Relaxed structures: AlAs

The crystal structure of AlAs was changed from zinc blende to NiAs type, wurtzite or rocksalt. The composition was held, and the atoms and the lattice relaxed within each structure's symmetry.

AlAs (P63/mmc), relaxed in PBE (VASP):
{"group": "P6_3/mmc", "cell": {"a": 3.791, "c": 5.981}, "sites": [["Al", "2a", 0, 0, 0], ["As", "2c", "1/3", "2/3", 0.25]]}

AlAs (P63/mmc), relaxed in PBEsol+D3(BJ) (GPAW):
{"group": "P6_3/mmc", "cell": {"a": 3.699, "c": 5.896}, "sites": [["Al", "2a", 0, 0, 0], ["As", "2c", "1/3", "2/3", 0.25]]}

AlAs (P63mc), relaxed in PBE (VASP):
{"group": "P6_3mc", "cell": {"a": 4.044, "c": 6.648}, "sites": [["Al", "2b", "1/3", "2/3", 0.0007], ["As", "2b", "1/3", "2/3", 0.3753]]}

AlAs (P63mc), relaxed in PBEsol+D3(BJ) (GPAW):
{"group": "P6_3mc", "cell": {"a": 3.975, "c": 6.535}, "sites": [["Al", "2b", "1/3", "2/3", 0.0008], ["As", "2b", "1/3", "2/3", 0.3752]]}

AlAs (Fm-3m), relaxed in PBEsol+D3(BJ) (GPAW):
{"group": "Fm-3m", "cell": {"a": 5.194}, "sites": [["Al", "4b", 0, 0, 0.5], ["As", "4a", 0, 0, 0]]}

AlAs (Fm-3m), relaxed in LDA (CP2K):
{"group": "Fm-3m", "cell": {"a": 5.214}, "sites": [["Al", "4b", 0, 0, 0.5], ["As", "4a", 0, 0, 0]]}
